Relaxed structures: CsHgF3

In CsHgF3, every Hg atom was replaced by Ca, Sr or Cd. Each began in the structure of CsHgF3, and the atoms and the lattice relaxed within its symmetry.

CsHgF3 (Pm-3m), relaxed in PBE (VASP):
{"group": "Pm-3m", "cell": {"a": 4.673}, "sites": [["Cs", "1a", 0, 0, 0], ["F", "3c", 0, 0.5, 0.5], ["Hg", "1b", 0.5, 0.5, 0.5]]}

CsHgF3 (Pm-3m), relaxed in r2SCAN (GPAW):
{"group": "Pm-3m", "cell": {"a": 4.586}, "sites": [["Cs", "1a", 0, 0, 0], ["F", "3c", 0, 0.5, 0.5], ["Hg", "1b", 0.5, 0.5, 0.5]]}

CsHgF3 (Pm-3m), relaxed in PBE+D4 (CP2K):
{"group": "Pm-3m", "cell": {"a": 4.663}, "sites": [["Cs", "1a", 0, 0, 0], ["F", "3c", 0, 0.5, 0.5], ["Hg", "1b", 0.5, 0.5, 0.5]]}

CsCaF3 (Pm-3m), relaxed in PBE (VASP):
{"group": "Pm-3m", "cell": {"a": 4.583}, "sites": [["Ca", "1b", 0.5, 0.5, 0.5], ["Cs", "1a", 0, 0, 0], ["F", "3c", 0, 0.5, 0.5]]}

CsCaF3 (Pm-3m), relaxed in PBE+D4 (CP2K):
{"group": "Pm-3m", "cell": {"a": 4.581}, "sites": [["Ca", "1b", 0.5, 0.5, 0.5], ["Cs", "1a", 0, 0, 0], ["F", "3c", 0, 0.5, 0.5]]}

CsSrF3 (Pm-3m), relaxed in PBE (VASP):
{"group": "Pm-3m", "cell": {"a": 4.831}, "sites": [["Cs", "1a", 0, 0, 0], ["F", "3c", 0, 0.5, 0.5], ["Sr", "1b", 0.5, 0.5, 0.5]]}

CsSrF3 (Pm-3m), relaxed in PBE+D4 (CP2K):
{"group": "Pm-3m", "cell": {"a": 4.832}, "sites": [["Cs", "1a", 0, 0, 0], ["F", "3c", 0, 0.5, 0.5], ["Sr", "1b", 0.5, 0.5, 0.5]]}

CsCdF3 (Pm-3m), relaxed in PBE (VASP):
{"group": "Pm-3m", "cell": {"a": 4.561}, "sites": [["Cd", "1b", 0.5, 0.5, 0.5], ["Cs", "1a", 0, 0, 0], ["F", "3c", 0, 0.5, 0.5]]}

CsCdF3 (Pm-3m), relaxed in r2SCAN (GPAW):
{"group": "Pm-3m", "cell": {"a": 4.463}, "sites": [["Cd", "1b", 0.5, 0.5, 0.5], ["Cs", "1a", 0, 0, 0], ["F", "3c", 0, 0.5, 0.5]]}

CsCdF3 (Pm-3m), relaxed in PBE+D4 (CP2K):
{"group": "Pm-3m", "cell": {"a": 4.548}, "sites": [["Cd", "1b", 0.5, 0.5, 0.5], ["Cs", "1a", 0, 0, 0], ["F", "3c", 0, 0.5, 0.5]]}

CsSrF3 (Pm-3m), held on the lattice of CsHgF3, relaxed in PBE (VASP):
{"group": "Pm-3m", "cell": {"a": 4.673}, "sites": [["Cs", "1a", 0, 0, 0], ["F", "3c", 0, 0.5, 0.5], ["Sr", "1b", 0.5, 0.5, 0.5]]}

CsSrF3 (Pm-3m), held on the lattice of CsHgF3, relaxed in PBE+D4 (CP2K):
{"group": "Pm-3m", "cell": {"a": 4.663}, "sites": [["Cs", "1a", 0, 0, 0], ["F", "3c", 0, 0.5, 0.5], ["Sr", "1b", 0.5, 0.5, 0.5]]}
